Relaxed structures: Zr2CoSi2

A uniaxial stress strained Zr2CoSi2 along [001]. Positive strain is tensile. The atoms and the rest of the lattice relaxed, so that the only stress is the imposed one.

Zr2CoSi2 (C2/m), relaxed in r2SCAN (VASP):
{"group": "C2/m", "cell": {"a": 9.912, "b": 3.871, "c": 9.44, "beta": 118.66}, "sites": [["Co", "4i", 0.2236, 0.5, 0.8766], ["Si", "4i", 0.0107, 0.5, 0.376], ["Si", "4i", 0.144, 0.5, 0.0703], ["Zr", "4i", 0.0016, 0, 0.1749], ["Zr", "4i", 0.1882, 0, 0.6018]]}

Zr2CoSi2 (C2/m), relaxed in PBEsol (Quantum ESPRESSO):
{"group": "C2/m", "cell": {"a": 9.844, "b": 3.848, "c": 9.373, "beta": 118.55}, "sites": [["Co", "4i", 0.2226, 0.5, 0.8744], ["Si", "4i", 0.0124, 0.5, 0.3762], ["Si", "4i", 0.144, 0.5, 0.0701], ["Zr", "4i", 0.0023, 0, 0.1749], ["Zr", "4i", 0.1877, 0, 0.6023]]}

Zr2CoSi2 (C2/m), -1.5% uniaxial strain along [001], relaxed in r2SCAN (VASP):
{"group": "C2/m", "cell": {"a": 9.894, "b": 3.889, "c": 9.298, "beta": 118.17}, "sites": [["Co", "4i", 0.2244, 0.5, 0.876], ["Si", "4i", 0.0105, 0.5, 0.3755], ["Si", "4i", 0.1439, 0.5, 0.0704], ["Zr", "4i", 0.0012, 0, 0.1746], ["Zr", "4i", 0.1879, 0, 0.6011]]}

Zr2CoSi2 (C2/m), -1.5% uniaxial strain along [001], relaxed in PBEsol (Quantum ESPRESSO):
{"group": "C2/m", "cell": {"a": 9.827, "b": 3.867, "c": 9.233, "beta": 118.05}, "sites": [["Co", "4i", 0.2235, 0.5, 0.874], ["Si", "4i", 0.0121, 0.5, 0.3757], ["Si", "4i", 0.1439, 0.5, 0.0704], ["Zr", "4i", 0.0017, 0, 0.1745], ["Zr", "4i", 0.1873, 0, 0.6016]]}

Zr2CoSi2 (C2/m), -0.75% uniaxial strain along [001], relaxed in r2SCAN (VASP):
{"group": "C2/m", "cell": {"a": 9.903, "b": 3.88, "c": 9.368, "beta": 118.41}, "sites": [["Co", "4i", 0.224, 0.5, 0.8764], ["Si", "4i", 0.0106, 0.5, 0.3758], ["Si", "4i", 0.1439, 0.5, 0.0703], ["Zr", "4i", 0.0014, 0, 0.1748], ["Zr", "4i", 0.188, 0, 0.6015]]}

Zr2CoSi2 (C2/m), -0.75% uniaxial strain along [001], relaxed in PBEsol (Quantum ESPRESSO):
{"group": "C2/m", "cell": {"a": 9.835, "b": 3.857, "c": 9.303, "beta": 118.3}, "sites": [["Co", "4i", 0.223, 0.5, 0.8742], ["Si", "4i", 0.0123, 0.5, 0.376], ["Si", "4i", 0.144, 0.5, 0.0702], ["Zr", "4i", 0.002, 0, 0.1747], ["Zr", "4i", 0.1875, 0, 0.602]]}

Zr2CoSi2 (C2/m), +0.75% uniaxial strain along [001], relaxed in r2SCAN (VASP):
{"group": "C2/m", "cell": {"a": 9.921, "b": 3.862, "c": 9.51, "beta": 118.9}, "sites": [["Co", "4i", 0.2232, 0.5, 0.8769], ["Si", "4i", 0.0108, 0.5, 0.3761], ["Si", "4i", 0.144, 0.5, 0.0702], ["Zr", "4i", 0.0018, 0, 0.1749], ["Zr", "4i", 0.1883, 0, 0.602]]}

Zr2CoSi2 (C2/m), +0.75% uniaxial strain along [001], relaxed in PBEsol (Quantum ESPRESSO):
{"group": "C2/m", "cell": {"a": 9.853, "b": 3.839, "c": 9.444, "beta": 118.79}, "sites": [["Co", "4i", 0.2221, 0.5, 0.8746], ["Si", "4i", 0.0125, 0.5, 0.3765], ["Si", "4i", 0.144, 0.5, 0.0699], ["Zr", "4i", 0.0026, 0, 0.175], ["Zr", "4i", 0.1878, 0, 0.6027]]}

Zr2CoSi2 (C2/m), +1.5% uniaxial strain along [001], relaxed in r2SCAN (VASP):
{"group": "C2/m", "cell": {"a": 9.931, "b": 3.854, "c": 9.581, "beta": 119.13}, "sites": [["Co", "4i", 0.2228, 0.5, 0.8771], ["Si", "4i", 0.011, 0.5, 0.3763], ["Si", "4i", 0.144, 0.5, 0.0701], ["Zr", "4i", 0.0021, 0, 0.175], ["Zr", "4i", 0.1884, 0, 0.6023]]}

Zr2CoSi2 (C2/m), +1.5% uniaxial strain along [001], relaxed in PBEsol (Quantum ESPRESSO):
{"group": "C2/m", "cell": {"a": 9.863, "b": 3.83, "c": 9.514, "beta": 119.03}, "sites": [["Co", "4i", 0.2216, 0.5, 0.8747], ["Si", "4i", 0.0127, 0.5, 0.3766], ["Si", "4i", 0.144, 0.5, 0.0698], ["Zr", "4i", 0.0029, 0, 0.1751], ["Zr", "4i", 0.1879, 0, 0.6031]]}

Zr2CoSi2 (C2/m), +1.5% uniaxial strain along [001], other dimensions held, relaxed in r2SCAN (VASP):
{"group": "C2/m", "cell": {"a": 9.947, "b": 3.871, "c": 9.581, "beta": 119.01}, "sites": [["Co", "4i", 0.223, 0.5, 0.8772], ["Si", "4i", 0.011, 0.5, 0.3761], ["Si", "4i", 0.1442, 0.5, 0.0703], ["Zr", "4i", 0.0016, 0, 0.1747], ["Zr", "4i", 0.1882, 0, 0.6022]]}

Zr2CoSi2 (C2/m), +1.5% uniaxial strain along [001], other dimensions held, relaxed in PBEsol (Quantum ESPRESSO):
{"group": "C2/m", "cell": {"a": 9.878, "b": 3.848, "c": 9.514, "beta": 118.9}, "sites": [["Co", "4i", 0.2219, 0.5, 0.8748], ["Si", "4i", 0.0127, 0.5, 0.3764], ["Si", "4i", 0.1442, 0.5, 0.0699], ["Zr", "4i", 0.0025, 0, 0.1748], ["Zr", "4i", 0.1877, 0, 0.6029]]}
